Relaxed structures: Sn3GeSe4

In Sn3GeSe4, every Se atom was replaced by O, S or Te. Each began in the structure of Sn3GeSe4, and the atoms and the lattice relaxed within its symmetry.

Sn3GeSe4 (P2/c), relaxed in r2SCAN-L (VASP):
{"group": "P2/c", "cell": {"a": 7.293, "b": 9.013, "c": 7.273, "beta": 111.26}, "sites": [["Ge", "2f", 0.5, 0.0892, 0.25], ["Se", "4g", 0.2501, 0.3942, 0.9997], ["Se", "4g", 0.2635, 0.0981, 0.5047], ["Sn", "2e", 0, 0.1107, 0.75], ["Sn", "2e", 0, 0.3956, 0.25], ["Sn", "2f", 0.5, 0.3917, 0.75]]}

Sn3GeSe4 (P2/c), relaxed in rMS-RPBEl (VASP):
{"group": "P2/c", "cell": {"a": 7.269, "b": 8.388, "c": 7.255, "beta": 109.41}, "sites": [["Ge", "2f", 0.5, 0.1176, 0.25], ["Se", "4g", 0.2531, 0.3698, 0.0046], ["Se", "4g", 0.2647, 0.1171, 0.5012], ["Sn", "2e", 0, 0.1207, 0.75], ["Sn", "2e", 0, 0.3794, 0.25], ["Sn", "2f", 0.5, 0.3752, 0.75]]}

Sn3GeO4 (P2/c), unstable to distortion according to a learned potential, relaxed in PBEsol (VASP):
{"group": "P2/c", "cell": {"a": 6.524, "b": 6.886, "c": 5.995, "beta": 90.45}, "sites": [["Ge", "2f", 0.5, 0.0941, 0.25], ["O", "4g", 0.1598, 0.3837, 0.8965], ["O", "4g", 0.3501, 0.1097, 0.6051], ["Sn", "2e", 0, 0.1313, 0.75], ["Sn", "2e", 0, 0.3759, 0.25], ["Sn", "2f", 0.5, 0.3693, 0.75]]}

Sn3GeTe4 (P2/c), relaxed in PBEsol (VASP):
{"group": "P2/c", "cell": {"a": 7.605, "b": 8.743, "c": 7.58, "beta": 109.4}, "sites": [["Ge", "2f", 0.5, 0.12, 0.25], ["Sn", "2e", 0, 0.1222, 0.75], ["Sn", "2e", 0, 0.3767, 0.25], ["Sn", "2f", 0.5, 0.3757, 0.75], ["Te", "4g", 0.2559, 0.3673, 0.0067], ["Te", "4g", 0.2628, 0.1192, 0.4996]]}

Sn3GeS4 (P2/c), held on the lattice of Sn3GeSe4, relaxed in PBEsol (VASP):
{"group": "P2/c", "cell": {"a": 7.175, "b": 8.277, "c": 7.165, "beta": 109.47}, "sites": [["Ge", "2f", 0.5, 0.0871, 0.25], ["S", "4g", 0.2366, 0.3878, 0.9829], ["S", "4g", 0.2762, 0.1055, 0.5212], ["Sn", "2e", 0, 0.1273, 0.75], ["Sn", "2e", 0, 0.3889, 0.25], ["Sn", "2f", 0.5, 0.3778, 0.75]]}
